Relaxed structures: Fe4GeSi3

In Fe4GeSi3, every Ge atom was replaced by C, Sn or Pb. Each began in the structure of Fe4GeSi3, and the atoms and the lattice relaxed within its symmetry.

Fe4PbSi3 (R3), held on the lattice of Fe4GeSi3, relaxed in LDA (VASP):
{"group": "R3", "cell": {"a": 6.239, "c": 7.706}, "sites": [["Fe", "3a", 0, 0, 0.156], ["Fe", "9b", 0.0052, 0.7516, 0.6126], ["Pb", "3a", 0, 0, 0.8469], ["Si", "9b", 0.1176, 0.4041, 0.0531]]}
